Relaxed structures: SbBN2

Hydrostatic pressure was applied to SbBN2. The atoms and the lattice relaxed at each pressure.

SbBN2 (Pmmn), unstable to distortion according to a learned potential, relaxed in rev-vdW-DF2 (VASP):
{"group": "Pmmn", "origin": 2, "cell": {"a": 2.716, "b": 4.743, "c": 7.244}, "sites": [["B", "2b", 0.25, 0.75, 0.0657], ["N", "2a", 0.25, 0.25, 0.0299], ["N", "2b", 0.25, 0.75, 0.2685], ["Sb", "2a", 0.25, 0.25, 0.3184]]}

SbBN2 (Pmmn), at 1.5 GPa, relaxed in rev-vdW-DF2 (VASP):
{"group": "Pmmn", "origin": 2, "cell": {"a": 2.71, "b": 4.723, "c": 7.143}, "sites": [["B", "2b", 0.25, 0.75, 0.0675], ["N", "2a", 0.25, 0.25, 0.0294], ["N", "2b", 0.25, 0.75, 0.2732], ["Sb", "2a", 0.25, 0.25, 0.3218]]}

SbBN2 (Pmmn), at 3 GPa, relaxed in rev-vdW-DF2 (VASP):
{"group": "Pmmn", "origin": 2, "cell": {"a": 2.706, "b": 4.698, "c": 7.071}, "sites": [["B", "2b", 0.25, 0.75, 0.0687], ["N", "2a", 0.25, 0.25, 0.0291], ["N", "2b", 0.25, 0.75, 0.2765], ["Sb", "2a", 0.25, 0.25, 0.3246]]}

SbBN2 (Pmmn), at 4.5 GPa, relaxed in rev-vdW-DF2 (VASP):
{"group": "Pmmn", "origin": 2, "cell": {"a": 2.701, "b": 4.68, "c": 7.013}, "sites": [["B", "2b", 0.25, 0.75, 0.0695], ["N", "2a", 0.25, 0.25, 0.029], ["N", "2b", 0.25, 0.75, 0.279], ["Sb", "2a", 0.25, 0.25, 0.3267]]}
